Relaxed structures: Sr2CaI6

In Sr2CaI6, every I atom was replaced by Cl or Br. Each began in the structure of Sr2CaI6, and the atoms and the lattice relaxed within its symmetry.

Sr2CaI6 (C2/m), relaxed in rev-vdW-DF2 (VASP):
{"group": "C2/m", "cell": {"a": 19.306, "b": 4.647, "c": 8.844, "beta": 98.34}, "sites": [["Ca", "2a", 0, 0, 0], ["I", "4i", 0.0048, 0.5, 0.7589], ["I", "4i", 0.1629, 0, 0.5863], ["I", "4i", 0.1643, 0, 0.0664], ["Sr", "4i", 0.1659, 0.5, 0.3272]]}

Sr2CaI6 (C2/m), relaxed in r2SCAN+D3(BJ) (VASP):
{"group": "C2/m", "cell": {"a": 19.407, "b": 4.67, "c": 8.887, "beta": 98.32}, "sites": [["Ca", "2a", 0, 0, 0], ["I", "4i", 0.0042, 0.5, 0.7602], ["I", "4i", 0.1636, 0, 0.0684], ["I", "4i", 0.1637, 0, 0.5849], ["Sr", "4i", 0.1658, 0.5, 0.3274]]}

Sr2CaCl6 (Immm), relaxed in rev-vdW-DF2 (VASP):
{"group": "Immm", "cell": {"a": 4.861, "b": 6.87, "c": 14.509}, "sites": [["Ca", "2a", 0, 0, 0], ["Cl", "4h", 0, 0.2598, 0.5], ["Cl", "8l", 0, 0.2455, 0.1629], ["Sr", "4i", 0, 0, 0.3346]]}

Sr2CaCl6 (Immm), relaxed in r2SCAN+D3(BJ) (VASP):
{"group": "Immm", "cell": {"a": 4.86, "b": 6.868, "c": 14.507}, "sites": [["Ca", "2a", 0, 0, 0], ["Cl", "4h", 0, 0.2596, 0.5], ["Cl", "8l", 0, 0.2455, 0.1629], ["Sr", "4i", 0, 0, 0.3345]]}

Sr2CaBr6 (C2/m), relaxed in rev-vdW-DF2 (VASP):
{"group": "C2/m", "cell": {"a": 17.368, "b": 4.495, "c": 7.803, "beta": 91.72}, "sites": [["Br", "4i", 0.0115, 0.5, 0.7597], ["Br", "4i", 0.1578, 0, 0.473], ["Br", "4i", 0.1668, 0, 0.997], ["Ca", "2a", 0, 0, 0], ["Sr", "4i", 0.1896, 0.5, 0.7244]]}

Sr2CaBr6 (C2/m), relaxed in r2SCAN+D3(BJ) (VASP):
{"group": "C2/m", "cell": {"a": 17.367, "b": 4.508, "c": 7.801, "beta": 91.89}, "sites": [["Br", "4i", 0.012, 0.5, 0.761], ["Br", "4i", 0.1584, 0, 0.4746], ["Br", "4i", 0.1668, 0, 0.9968], ["Ca", "2a", 0, 0, 0], ["Sr", "4i", 0.1898, 0.5, 0.7249]]}
